Computed properties of Pb2Sn4Se3Te3 (P2/m)

The starting structure is that of PbSn2Se3 (P-3m1), with half of the Se replaced by Te in one ordered arrangement.

VASP relaxed the cell in PBEsol, with PBE PAW potentials (Se, Sn_d, Te, Pb_d), a 450 eV cutoff, Gaussian smearing of 0.02 eV. A copy was also relaxed with the machine-learned potential SevenNet-0.

Computing times, on virtual CPUs of a shared server
Method | k-points | One run
PBEsol (VASP) | 4×6×3 | 4.9 min on 1 CPU
r2SCAN (VASP) | 4×6×3 | 3.1 min on 2 CPUs
SevenNet-0 | n/a | under 1 s on 1 CPU
One run is the wall time to compute the 12-atom cell from scratch, at fixed geometry with those k-points, plus any analysis of its bands, orbitals and charges, which differs between methods.

Property | PBEsol | SevenNet-0
Formation energy (eV/atom) | −0.386 | −0.421
Volume per atom (Å³) | 29.36 | 31.06
Bulk modulus (GPa) | 50 | 38
Shear modulus (GPa) | 29 | 18
Debye temperature from elasticity (K) | 217 | 173
Highest TO phonon at Γ (cm⁻¹) | 144 | 150

It has no band gap in PBEsol.

The polar vibrations of monochalcogenides of Ge, Sn or Pb are sensitive to the pseudopotential, the basis and, with a narrow gap or none, the k-mesh. Under one functional, two programs can differ on them by tens of cm⁻¹, and even on whether the cell is stable, so a difference between methods needn't come from the functional. At 0 K, PBEsol finds no imaginary vibration at the zone centre, though SevenNet-0 finds it unstable, with imaginary vibration at the zone centre (down to 38i cm⁻¹).

The crystal is monoclinic (P2/m). Its primitive cell in JSON:
{"lattice_angstrom": [[7.5325, 0.0, -0.0078], [0.0, 4.3651, 0.0], [-0.011, 0.0, 10.7168]], "species": ["Se", "Se", "Se", "Sn", "Sn", "Sn", "Sn", "Te", "Te", "Te", "Pb", "Pb"], "fractional": [[0.1667, 0.5, 0.1666], [0.0, 0.0, 0.5], [0.8333, 0.5, 0.8334], [0.1482, 0.5, 0.6584], [0.3153, 0.0, 0.3312], [0.6847, 0.0, 0.6688], [0.8518, 0.5, 0.3416], [0.3332, 0.0, 0.8186], [0.6668, 0.0, 0.1814], [0.5, 0.5, 0.5], [0.0, 0.0, 0.0], [0.5, 0.5, 0.0]]}